Relaxed structures: IrCo2Ni

A uniaxial stress strained IrCo2Ni along [1-100]. Positive strain is tensile. The atoms and the rest of the lattice relaxed, so that the only stress is the imposed one.

IrCo2Ni (P3m1), spin-polarized, relaxed in PBE (VASP):
{"group": "P3m1", "cell": {"a": 2.616, "c": 16.366}, "sites": [["Co", "1b", "1/3", "2/3", 0.3111], ["Co", "1b", "1/3", "2/3", 0.8092], ["Co", "1c", "2/3", "1/3", 0.4286], ["Co", "1c", "2/3", "1/3", 0.6909], ["Ir", "1b", "1/3", "2/3", 0.56], ["Ir", "1c", "2/3", "1/3", 0.9387], ["Ni", "1b", "1/3", "2/3", 0.0699], ["Ni", "1c", "2/3", "1/3", 0.1916]]}

IrCo2Ni (P3m1), spin-polarized, relaxed in LAK (VASP):
{"group": "P3m1", "cell": {"a": 2.638, "c": 16.607}, "sites": [["Co", "1b", "1/3", "2/3", 0.3126], ["Co", "1b", "1/3", "2/3", 0.8085], ["Co", "1c", "2/3", "1/3", 0.4295], ["Co", "1c", "2/3", "1/3", 0.6906], ["Ir", "1b", "1/3", "2/3", 0.5599], ["Ir", "1c", "2/3", "1/3", 0.9388], ["Ni", "1b", "1/3", "2/3", 0.0694], ["Ni", "1c", "2/3", "1/3", 0.1907]]}

IrCo2Ni (P3m1), -0.5% uniaxial strain along [1-100], spin-polarized, relaxed in PBE (VASP):
{"group": "Cm", "cell": {"a": 4.509, "b": 2.621, "c": 16.382, "beta": 90.0}, "sites": [["Co", "2a", 0.1675, 0.5, 0.3091], ["Co", "2a", 0.1676, 0.5, 0.5714], ["Co", "2a", 0.3324, 0, 0.1908], ["Co", "2a", 0.3328, 0, 0.6889], ["Ir", "2a", 0.1665, 0.5, 0.0613], ["Ir", "2a", 0.3335, 0, 0.44], ["Ni", "2a", 0.1673, 0.5, 0.8083], ["Ni", "2a", 0.3324, 0, 0.9301]]}

IrCo2Ni (P3m1), +0.5% uniaxial strain along [1-100], spin-polarized, relaxed in PBE (VASP):
{"group": "Cm", "cell": {"a": 4.554, "b": 2.611, "c": 16.347, "beta": 90.0}, "sites": [["Co", "2a", 0.1658, 0.5, 0.8092], ["Co", "2a", 0.1661, 0.5, 0.3111], ["Co", "2a", 0.334, 0, 0.6909], ["Co", "2a", 0.3342, 0, 0.4286], ["Ir", "2a", 0.1667, 0.5, 0.56], ["Ir", "2a", 0.3333, 0, 0.9387], ["Ni", "2a", 0.1658, 0.5, 0.0699], ["Ni", "2a", 0.334, 0, 0.1916]]}

IrCo2Ni (P3m1), +1% uniaxial strain along [1-100], spin-polarized, relaxed in PBE (VASP):
{"group": "Cm", "cell": {"a": 4.576, "b": 2.607, "c": 16.328, "beta": 90.0}, "sites": [["Co", "2a", 0.165, 0.5, 0.8093], ["Co", "2a", 0.1656, 0.5, 0.311], ["Co", "2a", 0.3348, 0, 0.6909], ["Co", "2a", 0.3351, 0, 0.4286], ["Ir", "2a", 0.1669, 0.5, 0.56], ["Ir", "2a", 0.3331, 0, 0.9388], ["Ni", "2a", 0.1649, 0.5, 0.0699], ["Ni", "2a", 0.3346, 0, 0.1916]]}

IrCo2Ni (P3m1), +1% uniaxial strain along [1-100], other dimensions held, spin-polarized, relaxed in PBE (VASP):
{"group": "Cm", "cell": {"a": 4.576, "b": 2.616, "c": 16.365, "beta": 90.0}, "sites": [["Co", "2a", 0.1655, 0.5, 0.1907], ["Co", "2a", 0.1659, 0.5, 0.6889], ["Co", "2a", 0.3343, 0, 0.3091], ["Co", "2a", 0.3346, 0, 0.5713], ["Ir", "2a", 0.1668, 0.5, 0.44], ["Ir", "2a", 0.3332, 0, 0.0613], ["Ni", "2a", 0.1654, 0.5, 0.9302], ["Ni", "2a", 0.3343, 0, 0.8084]]}
